Relaxed structures: AuCu3

Films of AuCu3 with (111) faces were cut to different thicknesses. Each has the bulk's composition, and bare surfaces. The in-plane lattice was held at the bulk's, and all atoms relaxed.

AuCu3 (Pm-3m), relaxed in revPBE (SIESTA):
{"group": "Pm-3m", "cell": {"a": 3.819}, "sites": [["Au", "1a", 0, 0, 0], ["Cu", "3c", 0, 0.5, 0.5]]}

The (111) surface of AuCu3 (Pm-3m), 4.3 Å film, relaxed in PBEsol (Quantum ESPRESSO):
8
Lattice="5.2445 0 0 -2.6223 4.5419 0 0 0 15.1542" pbc="T T F"
Au 0 3.028 6.413
Cu 1.291 0.746 6.55
Cu 3.953 0.746 6.55
Cu 2.622 3.051 6.55
Cu 0 1.491 8.604
Cu -1.331 3.796 8.604
Cu 1.331 3.796 8.604
Au 2.622 1.514 8.741

The (111) surface of AuCu3 (Pm-3m), 4.3 Å film, relaxed in revPBE (SIESTA):
8
Lattice="5.4009 0 0 -2.7004 4.6773 0 0 0 15.1542" pbc="T T F"
Au 0 3.118 6.329
Cu 1.339 0.773 6.523
Cu 4.062 0.773 6.523
Cu 2.7 3.132 6.523
Cu 0 1.546 8.631
Cu -1.362 3.905 8.631
Cu 1.362 3.905 8.631
Au 2.7 1.559 8.825

The (111) surface of AuCu3 (Pm-3m), 6.5 Å film, relaxed in PBEsol (Quantum ESPRESSO):
12
Lattice="5.2445 0 0 -2.6223 4.5419 0 0 0 17.3083" pbc="T T F"
Au 0 3.028 6.475
Cu 1.274 0.735 6.557
Cu 3.971 0.735 6.557
Cu 2.622 3.071 6.557
Cu 0 1.514 8.654
Au 2.622 1.514 8.654
Cu -1.311 3.785 8.654
Cu 1.311 3.785 8.654
Au 0 0 10.833
Cu -1.274 2.293 10.751
Cu 1.274 2.293 10.751
Cu 0 4.499 10.751

The (111) surface of AuCu3 (Pm-3m), 6.5 Å film, relaxed in revPBE (SIESTA):
12
Lattice="5.4009 0 0 -2.7004 4.6773 0 0 0 17.3083" pbc="T T F"
Au 0 3.118 6.402
Cu 1.311 0.757 6.505
Cu 4.09 0.757 6.505
Cu 2.7 3.163 6.505
Cu 0 1.559 8.654
Au 2.7 1.559 8.654
Cu -1.35 3.898 8.654
Cu 1.35 3.898 8.654
Cu -1.311 2.361 10.804
Cu 1.311 2.361 10.804
Cu 0 4.632 10.804
Au 0 0 10.906

The (111) surface of AuCu3 (Pm-3m), 8.6 Å film, relaxed in PBEsol (Quantum ESPRESSO):
16
Lattice="5.2445 0 0 -2.6223 4.5419 0 0 0 19.4625" pbc="T T F"
Au 0 3.028 6.475
Cu 1.274 0.736 6.563
Cu 3.97 0.736 6.563
Cu 2.622 3.071 6.563
Cu 0 1.521 8.659
Au 2.622 1.514 8.678
Cu -1.305 3.781 8.659
Cu 1.305 3.781 8.659
Au 0 0 10.785
Cu -1.305 2.274 10.803
Cu 1.305 2.274 10.803
Cu 0 4.535 10.803
Cu 1.348 0.778 12.9
Cu 3.896 0.778 12.9
Cu 2.622 2.985 12.9
Au 0 3.028 12.988

The (111) surface of AuCu3 (Pm-3m), 8.6 Å film, relaxed in revPBE (SIESTA):
16
Lattice="5.4009 0 0 -2.7004 4.6773 0 0 0 19.4625" pbc="T T F"
Au 0 3.118 6.374
Cu 1.314 0.758 6.493
Cu 4.087 0.758 6.493
Cu 2.7 3.161 6.493
Cu 0 1.571 8.63
Cu -1.34 3.892 8.63
Cu 1.34 3.892 8.63
Au 2.7 1.559 8.665
Au 0 0 10.798
Cu -1.34 2.344 10.833
Cu 1.34 2.344 10.833
Cu 0 4.666 10.833
Cu 1.387 0.801 12.97
Cu 4.014 0.801 12.97
Cu 2.7 3.076 12.97
Au 0 3.118 13.089
